Relaxed structures: V4W3Mn

Films of V4W3Mn with (110) faces were cut to different thicknesses. Each has the bulk's composition, and bare surfaces. The in-plane lattice was held at the bulk's, and all atoms relaxed.

V4W3Mn (P4/mmm), relaxed in PBEsol:
{"group": "P4/mmm", "cell": {"a": 3.002, "c": 12.028}, "sites": [["Mn", "1d", 0.5, 0.5, 0.5], ["V", "2g", 0, 0, 0.1288], ["V", "2g", 0, 0, 0.3845], ["W", "1c", 0.5, 0.5, 0], ["W", "2h", 0.5, 0.5, 0.2561]]}

V4W3Mn (P4/mmm), relaxed in r2SCAN+rVV10:
{"group": "P4/mmm", "cell": {"a": 3.01, "c": 12.077}, "sites": [["Mn", "1d", 0.5, 0.5, 0.5], ["V", "2g", 0, 0, 0.1287], ["V", "2g", 0, 0, 0.3849], ["W", "1c", 0.5, 0.5, 0], ["W", "2h", 0.5, 0.5, 0.2559]]}

The (110) surface of V4W3Mn (P4/mmm), 4.2 Å film, relaxed in r2SCAN:
16
Lattice="12.1062 0 0 0 4.2677 0 0 0 15.1224" pbc="T T F"
W 3.061 0 6.538
W 9.045 0 6.538
W 0 0 6.571
V 1.559 2.134 6.575
V 4.647 2.134 6.636
V 7.459 2.134 6.636
V 10.547 2.134 6.575
Mn 6.053 0 6.75
Mn 6.053 2.134 8.372
V 1.559 0 8.548
V 4.647 0 8.486
V 7.459 0 8.486
V 10.547 0 8.548
W 0 2.134 8.551
W 3.061 2.134 8.584
W 9.045 2.134 8.584

The (110) surface of V4W3Mn (P4/mmm), 4.2 Å film, relaxed in PBEsol:
16
Lattice="12.0279 0 0 0 4.2454 0 0 0 15.1224" pbc="T T F"
W 3.041 0 6.544
W 8.987 0 6.544
W 0 0 6.567
V 1.546 2.123 6.583
V 4.612 2.123 6.635
V 7.416 2.123 6.635
V 10.482 2.123 6.583
Mn 6.014 0 6.757
Mn 6.014 2.123 8.366
V 1.546 0 8.54
V 4.612 0 8.487
V 7.416 0 8.487
V 10.482 0 8.54
W 0 2.123 8.556
W 3.041 2.123 8.579
W 8.987 2.123 8.579

The (110) surface of V4W3Mn (P4/mmm), 4.2 Å film, relaxed in r2SCAN+rVV10:
16
Lattice="12.0735 0 0 0 4.2576 0 0 0 15.1224" pbc="T T F"
W 3.053 0 6.536
W 9.02 0 6.536
W 0 0 6.566
V 1.553 2.129 6.572
V 4.634 2.129 6.631
V 7.44 2.129 6.631
V 10.52 2.129 6.572
Mn 6.037 0 6.748
Mn 6.037 2.129 8.375
V 4.634 0 8.492
V 7.44 0 8.492
V 1.553 0 8.551
V 10.52 0 8.551
W 0 2.129 8.557
W 3.053 2.129 8.586
W 9.02 2.129 8.586

The (110) surface of V4W3Mn (P4/mmm), 6.4 Å film, relaxed in r2SCAN:
24
Lattice="12.1062 0 0 0 4.2677 0 0 0 17.2449" pbc="T T F"
W 0 0 6.458
W 3.048 0 6.49
W 9.058 0 6.49
V 1.539 2.134 6.506
V 10.567 2.134 6.506
V 4.655 2.134 6.603
V 7.451 2.134 6.603
Mn 6.053 0 6.767
V 1.554 0 8.622
V 4.643 0 8.622
V 7.464 0 8.622
V 10.552 0 8.622
W 0 2.134 8.622
W 3.077 2.134 8.622
Mn 6.053 2.134 8.622
W 9.029 2.134 8.622
Mn 6.053 0 10.478
V 4.655 2.134 10.642
V 7.451 2.134 10.642
V 1.539 2.134 10.739
V 10.567 2.134 10.739
W 0 0 10.786
W 3.048 0 10.755
W 9.058 0 10.755

The (110) surface of V4W3Mn (P4/mmm), 6.4 Å film, relaxed in PBEsol:
24
Lattice="12.0279 0 0 0 4.2454 0 0 0 17.2449" pbc="T T F"
W 0 0 6.473
W 3.031 0 6.503
W 8.996 0 6.503
V 1.531 2.123 6.52
V 10.497 2.123 6.52
V 4.626 2.123 6.617
V 7.402 2.123 6.617
Mn 6.014 0 6.778
V 1.542 0 8.622
V 4.606 0 8.622
V 7.422 0 8.622
V 10.486 0 8.622
W 0 2.123 8.622
W 3.058 2.123 8.622
Mn 6.014 2.123 8.622
W 8.97 2.123 8.622
Mn 6.014 0 10.466
V 4.626 2.123 10.628
V 7.402 2.123 10.628
W 3.031 0 10.742
W 8.996 0 10.742
V 1.531 2.123 10.725
V 10.497 2.123 10.725
W 0 0 10.772

The (110) surface of V4W3Mn (P4/mmm), 6.4 Å film, relaxed in r2SCAN+rVV10:
24
Lattice="12.0735 0 0 0 4.2576 0 0 0 17.2449" pbc="T T F"
W 0 0 6.462
W 3.043 0 6.491
W 9.031 0 6.491
V 1.536 2.129 6.505
V 10.538 2.129 6.505
V 4.644 2.129 6.602
V 7.43 2.129 6.602
Mn 6.037 0 6.766
V 1.549 0 8.622
V 4.628 0 8.622
V 7.445 0 8.622
V 10.525 0 8.622
W 0 2.129 8.622
W 3.068 2.129 8.622
Mn 6.037 2.129 8.622
W 9.005 2.129 8.622
Mn 6.037 0 10.479
V 4.644 2.129 10.643
V 7.43 2.129 10.643
V 1.536 2.129 10.74
V 10.538 2.129 10.74
W 0 0 10.783
W 3.043 0 10.754
W 9.031 0 10.754

The (110) surface of V4W3Mn (P4/mmm), 8.5 Å film, relaxed in r2SCAN:
32
Lattice="12.1062 0 0 0 4.2677 0 0 0 19.3673" pbc="T T F"
W 0 0 6.447
W 3.076 0 6.493
W 9.03 0 6.493
V 1.56 2.134 6.498
V 10.547 2.134 6.498
V 4.665 2.134 6.625
V 7.442 2.134 6.625
Mn 6.053 0 6.799
V 1.544 0 8.585
V 4.643 0 8.634
V 7.463 0 8.634
V 10.562 0 8.585
W 0 2.134 8.589
W 3.074 2.134 8.608
W 9.033 2.134 8.608
Mn 6.053 2.134 8.651
Mn 6.053 0 10.717
V 4.643 2.134 10.733
V 7.463 2.134 10.733
W 0 0 10.778
W 3.074 0 10.759
W 9.033 0 10.759
V 1.544 2.134 10.782
V 10.562 2.134 10.782
Mn 6.053 2.134 12.569
V 4.665 0 12.742
V 7.442 0 12.742
V 1.56 0 12.87
V 10.547 0 12.87
W 0 2.134 12.92
W 3.076 2.134 12.875
W 9.03 2.134 12.875

The (110) surface of V4W3Mn (P4/mmm), 8.5 Å film, relaxed in PBEsol:
32
Lattice="12.0279 0 0 0 4.2454 0 0 0 19.3673" pbc="T T F"
W 0 0 6.465
W 3.057 0 6.511
W 8.971 0 6.511
V 1.548 2.123 6.517
V 10.479 2.123 6.517
V 4.633 2.123 6.647
V 7.395 2.123 6.647
Mn 6.014 0 6.817
V 1.534 0 8.59
V 4.608 0 8.64
V 7.42 0 8.64
V 10.494 0 8.59
W 0 2.123 8.597
W 3.054 2.123 8.618
W 8.974 2.123 8.618
Mn 6.014 2.123 8.658
W 3.054 0 10.75
Mn 6.014 0 10.71
W 8.974 0 10.75
V 4.608 2.123 10.727
V 7.42 2.123 10.727
W 0 0 10.771
V 1.534 2.123 10.777
V 10.494 2.123 10.777
Mn 6.014 2.123 12.55
V 4.633 0 12.721
V 7.395 0 12.721
V 1.548 0 12.85
V 10.479 0 12.85
W 0 2.123 12.902
W 3.057 2.123 12.856
W 8.971 2.123 12.856

The (110) surface of V4W3Mn (P4/mmm), 8.5 Å film, relaxed in r2SCAN+rVV10:
32
Lattice="12.0735 0 0 0 4.2576 0 0 0 19.3673" pbc="T T F"
W 0 0 6.451
W 3.07 0 6.495
W 9.004 0 6.495
V 1.556 2.129 6.499
V 10.518 2.129 6.499
V 4.653 2.129 6.627
V 7.421 2.129 6.627
Mn 6.037 0 6.801
V 1.54 0 8.587
V 4.63 0 8.638
V 7.444 0 8.638
V 10.534 0 8.587
W 0 2.129 8.592
W 3.065 2.129 8.611
W 9.008 2.129 8.611
Mn 6.037 2.129 8.654
Mn 6.037 0 10.713
V 4.63 2.129 10.73
V 7.444 2.129 10.73
W 0 0 10.775
W 3.065 0 10.757
W 9.008 0 10.757
V 1.54 2.129 10.78
V 10.534 2.129 10.78
Mn 6.037 2.129 12.566
V 4.653 0 12.741
V 7.421 0 12.741
V 1.556 0 12.868
V 10.518 0 12.868
W 0 2.129 12.916
W 3.07 2.129 12.872
W 9.004 2.129 12.872

The (110) surface of V4W3Mn (P4/mmm), 10.6 Å film, relaxed in r2SCAN:
40
Lattice="12.1062 0 0 0 4.2677 0 0 0 21.4898" pbc="T T F"
W 0 0 6.417
W 3.08 0 6.48
W 9.026 0 6.48
V 1.563 2.134 6.471
V 10.544 2.134 6.471
V 4.669 2.134 6.629
V 7.437 2.134 6.629
Mn 6.053 0 6.811
V 1.548 0 8.565
V 10.558 0 8.565
W 0 2.134 8.563
W 3.078 2.134 8.599
W 9.028 2.134 8.599
V 4.644 0 8.653
V 7.462 0 8.653
Mn 6.053 2.134 8.681
W 0 0 10.745
W 3.067 0 10.745
Mn 6.053 0 10.745
W 9.04 0 10.745
V 1.537 2.134 10.745
V 4.645 2.134 10.745
V 7.461 2.134 10.745
V 10.569 2.134 10.745
V 4.644 0 12.837
V 7.462 0 12.837
Mn 6.053 2.134 12.808
V 1.548 0 12.925
V 10.558 0 12.925
W 0 2.134 12.927
W 3.078 2.134 12.891
W 9.028 2.134 12.891
Mn 6.053 0 14.678
V 4.669 2.134 14.861
V 7.437 2.134 14.861
W 3.08 0 15.01
W 9.026 0 15.01
V 1.563 2.134 15.018
V 10.544 2.134 15.018
W 0 0 15.073

The (110) surface of V4W3Mn (P4/mmm), 10.6 Å film, relaxed in PBEsol:
40
Lattice="12.0279 0 0 0 4.2454 0 0 0 21.4898" pbc="T T F"
W 0 0 6.445
W 3.06 0 6.507
W 8.967 0 6.507
V 1.552 2.123 6.494
V 10.476 2.123 6.494
V 4.636 2.123 6.657
V 7.392 2.123 6.657
Mn 6.014 0 6.839
V 1.537 0 8.578
V 10.491 0 8.578
W 0 2.123 8.573
W 3.058 2.123 8.613
W 8.97 2.123 8.613
V 4.608 0 8.665
V 7.42 0 8.665
Mn 6.014 2.123 8.694
W 0 0 10.745
W 3.05 0 10.745
Mn 6.014 0 10.745
W 8.978 0 10.745
V 1.528 2.123 10.745
V 4.612 2.123 10.745
V 7.416 2.123 10.745
V 10.5 2.123 10.745
V 4.608 0 12.825
V 7.42 0 12.825
Mn 6.014 2.123 12.796
V 1.537 0 12.912
V 10.491 0 12.912
W 0 2.123 12.916
W 3.058 2.123 12.876
W 8.97 2.123 12.876
Mn 6.014 0 14.651
V 4.636 2.123 14.832
V 7.392 2.123 14.832
W 0 0 15.045
W 3.06 0 14.982
W 8.967 0 14.982
V 1.552 2.123 14.996
V 10.476 2.123 14.996

The (110) surface of V4W3Mn (P4/mmm), 10.6 Å film, relaxed in r2SCAN+rVV10:
40
Lattice="12.0735 0 0 0 4.2576 0 0 0 21.4898" pbc="T T F"
W 0 0 6.424
W 3.074 0 6.484
W 8.999 0 6.484
V 1.559 2.129 6.474
V 10.514 2.129 6.474
V 4.657 2.129 6.632
V 7.417 2.129 6.632
Mn 6.037 0 6.816
V 1.544 0 8.57
V 10.529 0 8.57
W 0 2.129 8.567
W 3.069 2.129 8.604
W 9.004 2.129 8.604
V 4.631 0 8.658
V 7.443 0 8.658
Mn 6.037 2.129 8.688
W 0 0 10.745
W 3.058 0 10.745
Mn 6.037 0 10.745
W 9.015 0 10.745
V 1.533 2.129 10.745
V 4.633 2.129 10.745
V 7.441 2.129 10.745
V 10.541 2.129 10.745
V 4.631 0 12.832
V 7.443 0 12.832
Mn 6.037 2.129 12.802
V 1.544 0 12.92
V 10.529 0 12.92
W 0 2.129 12.923
W 3.069 2.129 12.886
W 9.004 2.129 12.886
Mn 6.037 0 14.674
V 4.657 2.129 14.857
V 7.417 2.129 14.857
W 3.074 0 15.005
W 8.999 0 15.005
V 1.559 2.129 15.015
V 10.514 2.129 15.015
W 0 0 15.066
